Relaxed structures: WS2

In a sheet of WS2, every S atom was replaced by O, Se or Te. Each began in the structure of WS2, and the atoms and the in-plane lattice relaxed within its symmetry.

A sheet of WO2, relaxed in PBE (VASP):
3
Lattice="2.8407 0 0 -1.4204 2.4601 0 0 0 15.5791" pbc="T T F"
O 0 1.64 6.548
W 1.42 0.82 7.79
O 0 1.64 9.031
